Relaxed structures: MnNbO3

In MnNbO3, the spins of the Mn atoms were started parallel, alternating in sign from one plane of Mn to the next, or absent. Indices refer to the conventional cell of the ordered crystal (R-3c). The atoms, the lattice and the sizes of the moments relaxed in each state.

MnNbO3 (R-3c), spins ferromagnetic, unstable to distortion according to a learned potential, relaxed in r2SCAN (VASP):
{"group": "R-3c", "cell": {"a": 5.363, "c": 14.008}, "sites": [["Mn", "6a", 0, 0, 0.25], ["Nb", "6b", 0, 0, 0], ["O", "18e", 0, 0.38, 0.25]]}

MnNbO3 (R-3c), spins ferromagnetic, unstable to distortion according to a learned potential, relaxed in PBEsol (VASP):
{"group": "R-3c", "cell": {"a": 5.269, "c": 14.224}, "sites": [["Mn", "6a", 0, 0, 0.25], ["Nb", "6b", 0, 0, 0], ["O", "18e", 0, 0.38, 0.25]]}

MnNbO3 (R-3c), spins alternating (0001) planes, relaxed in r2SCAN (VASP):
{"group": "R-3c", "cell": {"a": 5.388, "c": 13.817}, "sites": [["Mn", "6a", 0, 0, 0.25], ["Nb", "6b", 0, 0, 0], ["O", "18e", 0, 0.3811, 0.25]]}

MnNbO3 (R-3c), spins alternating (0001) planes, relaxed in PBEsol (VASP):
{"group": "R-3c", "cell": {"a": 5.302, "c": 14.019}, "sites": [["Mn", "6a", 0, 0, 0.25], ["Nb", "6b", 0, 0, 0], ["O", "18e", 0, 0.3796, 0.75]]}

MnNbO3 (R-3c), no spin, relaxed in r2SCAN (VASP):
{"group": "R-3c", "cell": {"a": 4.982, "c": 15.743}, "sites": [["Mn", "6a", 0, 0, 0.25], ["Nb", "6b", 0, 0, 0], ["O", "18e", 0, 0.366, 0.25]]}

MnNbO3 (R-3c), no spin, relaxed in PBEsol (VASP):
{"group": "R-3c", "cell": {"a": 4.894, "c": 16.066}, "sites": [["Mn", "6a", 0, 0, 0.25], ["Nb", "6b", 0, 0, 0], ["O", "18e", 0, 0.3636, 0.75]]}
